Relaxed structures: Y2LuScO6

In Y2LuScO6, a fraction x of the Y atoms was replaced by La. Every composition used one cell of 10 atoms with 2 of these sites, and the atoms and the lattice relaxed.

LaYLuScO6 (R3), relaxed in PBEsol (VASP):
{"group": "R3", "cell": {"a": 5.644, "c": 16.952}, "sites": [["La", "3a", 0, 0, 0.5005], ["Lu", "3a", 0, 0, 0.9961], ["O", "9b", 0.0262, 0.6714, 0.2678], ["O", "9b", 0.0503, 0.3589, 0.0646], ["Sc", "3a", 0, 0, 0.3112], ["Y", "3a", 0, 0, 0.6951]]}

La2LuScO6 (R3), relaxed in PBEsol (VASP):
{"group": "R3", "cell": {"a": 5.741, "c": 16.744}, "sites": [["La", "3a", 0, 0, 0.5032], ["La", "3a", 0, 0, 0.7091], ["Lu", "3a", 0, 0, 0.9917], ["O", "9b", 0.0227, 0.6721, 0.2652], ["O", "9b", 0.0742, 0.3566, 0.0637], ["Sc", "3a", 0, 0, 0.3095]]}
